Relaxed structures: TaNbAsP

In TaNbAsP, every P atom was replaced by N, Sb or Bi. Each began in the structure of TaNbAsP, and the atoms and the lattice relaxed within its symmetry.

TaNbAsP (Cm), relaxed in r2SCAN (VASP):
{"group": "Cm", "cell": {"a": 12.052, "b": 3.391, "c": 6.788, "beta": 106.23}, "sites": [["As", "2a", 0.1677, 0, 0.3336], ["As", "2a", 0.4176, 0.5, 0.4602], ["Nb", "2a", 0.2495, 0.5, 0.6362], ["Nb", "2a", 0.2507, 0.5, 0.1146], ["P", "2a", 0.1667, 0, 0.8345], ["P", "2a", 0.4174, 0.5, 0.957], ["Ta", "2a", 0.0025, 0.5, 0.7597], ["Ta", "2a", 0.4974, 0, 0.2389]]}

TaNbAsP (Cm), relaxed in PBEsol (VASP):
{"group": "Cm", "cell": {"a": 11.907, "b": 3.377, "c": 6.758, "beta": 106.36}, "sites": [["As", "2a", 0.1685, 0, 0.334], ["As", "2a", 0.4177, 0.5, 0.4602], ["Nb", "2a", 0.2492, 0.5, 0.6361], ["Nb", "2a", 0.2504, 0.5, 0.1144], ["P", "2a", 0.167, 0, 0.8347], ["P", "2a", 0.4175, 0.5, 0.957], ["Ta", "2a", 0.002, 0.5, 0.7596], ["Ta", "2a", 0.4971, 0, 0.2387]]}

TaNbAsN (Cm), relaxed in PBEsol (VASP):
{"group": "Cm", "cell": {"a": 11.291, "b": 3.095, "c": 6.541, "beta": 105.66}, "sites": [["As", "2a", 0.1698, 0, 0.3394], ["As", "2a", 0.4161, 0.5, 0.4633], ["N", "2a", 0.1669, 0, 0.8398], ["N", "2a", 0.4194, 0.5, 0.9497], ["Nb", "2a", 0.2499, 0.5, 0.6669], ["Nb", "2a", 0.2519, 0.5, 0.0914], ["Ta", "2a", 0.0086, 0.5, 0.7808], ["Ta", "2a", 0.4868, 0, 0.2035]]}

TaNbAsSb (Cm), relaxed in PBEsol (VASP):
{"group": "Cm", "cell": {"a": 12.315, "b": 3.554, "c": 7.188, "beta": 106.46}, "sites": [["As", "2a", 0.1673, 0, 0.3374], ["As", "2a", 0.4178, 0.5, 0.4542], ["Nb", "2a", 0.2475, 0.5, 0.1455], ["Nb", "2a", 0.2515, 0.5, 0.6068], ["Sb", "2a", 0.1705, 0, 0.8358], ["Sb", "2a", 0.4188, 0.5, 0.9622], ["Ta", "2a", 0.0036, 0.5, 0.2684], ["Ta", "2a", 0.4925, 0, 0.7244]]}

TaNbAsBi (Cm), relaxed in PBEsol (VASP):
{"group": "Cm", "cell": {"a": 12.405, "b": 3.599, "c": 7.334, "beta": 106.18}, "sites": [["As", "2a", 0.1675, 0, 0.3405], ["As", "2a", 0.4175, 0.5, 0.4508], ["Bi", "2a", 0.1712, 0, 0.8373], ["Bi", "2a", 0.42, 0.5, 0.9637], ["Nb", "2a", 0.2466, 0.5, 0.1559], ["Nb", "2a", 0.2526, 0.5, 0.5996], ["Ta", "2a", 0.0057, 0.5, 0.2771], ["Ta", "2a", 0.4884, 0, 0.71]]}
